Relaxed structures: CrVS4

Biaxial strain was applied to CrVS4 in the (001) plane. Positive strain is tensile. Indices refer to the conventional cell of the ordered crystal (P2/m). On the hexagonal axes of the simpler crystal in which V and Cr aren't told apart, (001) is of the type {0001}. The atoms and the rest of the lattice relaxed, so that the only stress is the imposed one.

CrVS4 (P2/m), spin-polarized, unstable to distortion according to a learned potential, relaxed in PBE+D3(BJ) (VASP):
{"group": "P2/m", "cell": {"a": 5.446, "b": 3.147, "c": 5.626, "beta": 90.08}, "sites": [["Cr", "1e", 0.5, 0.5, 0], ["S", "2m", 0.3339, 0, 0.7438], ["S", "2n", 0.1691, 0.5, 0.259], ["V", "1a", 0, 0, 0]]}

CrVS4 (P2/m), -1.5% biaxial strain in the (001) plane, spin-polarized, relaxed in PBE+D3(BJ) (VASP):
{"group": "P2/m", "cell": {"a": 5.365, "b": 3.1, "c": 5.701, "beta": 90.1}, "sites": [["Cr", "1e", 0.5, 0.5, 0], ["S", "2m", 0.3344, 0, 0.7441], ["S", "2n", 0.1695, 0.5, 0.2587], ["V", "1a", 0, 0, 0]]}

CrVS4 (P2/m), -3% biaxial strain in the (001) plane, spin-polarized, relaxed in PBE+D3(BJ) (VASP):
{"group": "P2/m", "cell": {"a": 5.283, "b": 3.053, "c": 5.781, "beta": 90.1}, "sites": [["Cr", "1e", 0.5, 0.5, 0], ["S", "2m", 0.335, 0, 0.7447], ["S", "2n", 0.1699, 0.5, 0.2584], ["V", "1a", 0, 0, 0]]}

CrVS4 (P2/m), -4.5% biaxial strain in the (001) plane, spin-polarized, relaxed in PBE+D3(BJ) (VASP):
{"group": "P2/m", "cell": {"a": 5.201, "b": 3.005, "c": 5.87, "beta": 90.09}, "sites": [["Cr", "1e", 0.5, 0.5, 0], ["S", "2m", 0.3355, 0, 0.7459], ["S", "2n", 0.1701, 0.5, 0.2576], ["V", "1a", 0, 0, 0]]}

CrVS4 (P2/m), -4.5% biaxial strain in the (001) plane, other dimensions held, spin-polarized, relaxed in PBE+D3(BJ) (VASP):
{"group": "P2/m", "cell": {"a": 5.201, "b": 3.005, "c": 5.625, "beta": 90.08}, "sites": [["Cr", "1e", 0.5, 0.5, 0], ["S", "2m", 0.3356, 0, 0.7368], ["S", "2n", 0.1698, 0.5, 0.267], ["V", "1a", 0, 0, 0]]}
